Relaxed structures: GaAlO3

The crystal structure of GaAlO3 was changed from R3 to R3c or Pnma. The composition was held, and the atoms and the lattice relaxed within each structure's symmetry.

GaAlO3 (Pnma), unstable to distortion according to a learned potential, relaxed in PBEsol (VASP):
{"group": "Pnma", "cell": {"a": 4.965, "b": 7.336, "c": 4.865}, "sites": [["Al", "4b", 0, 0, 0.5], ["Ga", "4c", 0.0405, 0.25, 0.991], ["O", "4c", 0.0824, 0.75, 0.6289], ["O", "8d", 0.1822, 0.5697, 0.1772]]}
